Crystal record: TiMoPdSi3 (Amm2)

TiMoPdSi3 was built from TiMoNiSi3 (Amm2; itself made from TiSi2 by substitution) by replacing Ni by Pd.

How was it computed?
VASP relaxed the cell in PBEsol, with PBE PAW potentials (Si, Ti_sv, Mo_sv, Pd), a 450 eV cutoff, Gaussian smearing of 0.1 eV. A copy was also relaxed with the machine-learned potential MACE-MPA-0.

Computing times, on virtual CPUs of a shared Intel Xeon server
Method | k-points | One run
PBEsol (VASP) | 9×10×9 | 1.7 min on 1 CPU
OFR2 (VASP) | 9×10×9 | 2.1 min on 2 CPUs
MACE-MPA-0 | n/a | under 1 s on 1 CPU
One run is the wall time to compute the 6-atom cell from scratch, at fixed geometry with those k-points, plus any analysis of its bands, orbitals and charges, which differs between methods.

The cell's proportions changed by 24% as it relaxed. The density of states is a broadened average over interpolated bands, and can be 20% or more from the value at the Fermi level itself.

Where are the atoms?
Orthorhombic, Amm2 (No. 38), with a = 3.552 Å, b = 3.335 Å, c = 14.865 Å
Si 2a (0, 0, 0.5583), 2b (1/2, 0, 0.7504), 2a (0, 0, 0.2445)
Ti 2a (0, 0, 0.8785)
Pd 2b (1/2, 0, 0.4504)
Mo 2b (1/2, 0, 0.1180)

What does the calculation predict?
Property | Method and value
Formation energy (eV/atom) | PBEsol gives −0.426, MACE-MPA-0 gives −0.373
Volume per atom (Å³) | PBEsol gives 14.67, MACE-MPA-0 gives 14.92
Bulk modulus (GPa) | MACE-MPA-0 gives 141
Density of states at E_F (states/eV per atom) | PBEsol gives 0.63

It has no band gap in PBEsol, and the states at the Fermi level are mainly Ti d and Mo d.

What is known of its stability?
At 0 K, MACE-MPA-0 finds a vibration that is very soft or unstable.